Relaxed structures: TlW6O18

In TlW6O18, one W atom in 6 (site 1 of 2) was replaced by Mn or Nb. All runs used one cell of 25 atoms, in which the atoms and the lattice relaxed.

TlW6O18 (P6mm), relaxed in r2SCAN (VASP):
{"group": "P6mm", "cell": {"a": 7.393, "c": 7.605}, "sites": [["O", "3c", 0, 0.5, 0.0011], ["O", "3c", 0, 0.5, 0.5015], ["O", "6e", 0.2125, 0.4249, 0.7494], ["O", "6e", 0.2128, 0.4256, 0.2529], ["Tl", "1a", 0, 0, 0.5184], ["W", "3c", 0, 0.5, 0.254], ["W", "3c", 0, 0.5, 0.755]]}

Mn substituting for W (site 1 of 2) in TlW6O18 (P6mm), 1 in 6, spin-polarized, relaxed in PBEsol (VASP):
{"group": "Cmm2", "cell": {"a": 7.345, "b": 12.496, "c": 7.764}, "sites": [["Mn", "2b", 0, 0.5, 0.2881], ["O", "2b", 0, 0.5, 0.0179], ["O", "2b", 0, 0.5, 0.4994], ["O", "4c", 0.25, 0.25, 0.4982], ["O", "4c", 0.25, 0.25, 0.9957], ["O", "4e", 0, 0.2054, 0.2516], ["O", "4e", 0, 0.2117, 0.7488], ["O", "8f", 0.1751, 0.3937, 0.2593], ["O", "8f", 0.1799, 0.3948, 0.7531], ["Tl", "2a", 0, 0, 0.3872], ["W", "2b", 0, 0.5, 0.7934], ["W", "4c", 0.25, 0.25, 0.2268], ["W", "4c", 0.25, 0.25, 0.7276]]}

Nb substituting for W (site 1 of 2) in TlW6O18 (P6mm), 1 in 6, relaxed in PBEsol (VASP):
{"group": "Cmm2", "cell": {"a": 7.38, "b": 12.818, "c": 7.813}, "sites": [["Nb", "2b", 0, 0.5, 0.2328], ["O", "2b", 0, 0.5, 0.0004], ["O", "2b", 0, 0.5, 0.5109], ["O", "4c", 0.25, 0.25, 0.0031], ["O", "4c", 0.25, 0.25, 0.5048], ["O", "4e", 0, 0.2128, 0.2583], ["O", "4e", 0, 0.2141, 0.7566], ["O", "8f", 0.1798, 0.3923, 0.7567], ["O", "8f", 0.1868, 0.3916, 0.2634], ["Tl", "2a", 0, 0, 0.3966], ["W", "2b", 0, 0.5, 0.7392], ["W", "4c", 0.25, 0.25, 0.2308], ["W", "4c", 0.25, 0.25, 0.7327]]}

Nb substituting for W (site 1 of 2) in TlW6O18 (P6mm), 1 in 6, relaxed in r2SCAN (VASP):
{"group": "Cmm2", "cell": {"a": 7.351, "b": 12.788, "c": 7.898}, "sites": [["Nb", "2b", 0, 0.5, 0.2282], ["O", "2b", 0, 0.5, 0.5132], ["O", "2b", 0, 0.5, 0.9979], ["O", "4c", 0.25, 0.25, 0.0037], ["O", "4c", 0.25, 0.25, 0.5067], ["O", "4e", 0, 0.2136, 0.2582], ["O", "4e", 0, 0.2138, 0.7567], ["O", "8f", 0.1806, 0.3924, 0.7561], ["O", "8f", 0.19, 0.3911, 0.2646], ["Tl", "2a", 0, 0, 0.4174], ["W", "2b", 0, 0.5, 0.7356], ["W", "4c", 0.25, 0.25, 0.2254], ["W", "4c", 0.25, 0.25, 0.7282]]}
